Monoclinic HgMg7S6Se2 from first principles

This crystal was built from HgZn7S6Se2 (Cm; itself made from ZnS by substitution) by replacing Zn by Mg.

How was it computed?
We optimised the atoms and lattice with plane-wave PBE, keeping the symmetry. We then ran the hybrid HSE06 on the result. For comparison we relaxed it with the machine-learned potential SevenNet-l3i5+D3(BJ).

Computing times, on virtual CPUs of a shared Intel Xeon (Granite Rapids) server
Method | k-points | One run
PBE | 6×6×4 | 3.8 min on 2 CPUs
r2SCAN | 6×6×4 | 6.4 min on 2 CPUs
HSE06 | 3×3×2 | 8.4 min on 2 CPUs
SevenNet-l3i5+D3(BJ) | n/a | under 1 s on 1 CPU
One run is the wall time to compute the 16-atom cell from scratch, at fixed geometry with those k-points, plus any analysis of its bands, orbitals and charges, which differs between methods.

Spin-orbit coupling is left out of the properties listed below, though the crystal holds Hg. The formation energy's elemental references include the S8 molecule.

Where are the atoms?
Monoclinic, Cm (No. 8), with a = 27.508 Å, b = 4.126 Å, c = 7.139 Å, β = 105.0°
S 2a (0.5923, 0, 0.924), 2a (0.2181, 0, 0.901), 2a (0.7166, 0, 0.366), 2a (0.9707, 0, 0.637), 2a (0.8453, 0, 0.178), 2a (0.4694, 0, 0.137)
Mg 2a (0.4985, 0, 0.832), 2a (0.1242, 0, 0.803), 2a (0.9971, 0, 0.330), 2a (0.6240, 0, 0.279), 2a (0.8779, 0, 0.534), 2a (0.7515, 0, 0.082), 2a (0.3765, 0, 0.054)
Se 2a (0.0941, 0, 0.430), 2a (0.3476, 0, 0.682)
Hg 2a (0.2463, 0, 0.582)

What is known of its stability?
At 0 K, SevenNet-l3i5+D3(BJ) finds no imaginary vibration in a supercell of 32 atoms.

What does the calculation predict?
Property | PBE | HSE06 | SevenNet-l3i5+D3(BJ)
Band gap (eV) | 1.86 | 2.84 | n/a
Formation energy (eV/atom) | −1.231 | n/a | −1.269
Volume per atom (Å³) | 24.45 | n/a | 23.57
Bulk modulus (GPa) | n/a | n/a | 56

In PBE the gap is direct; the valence edge is mainly S p and Se p.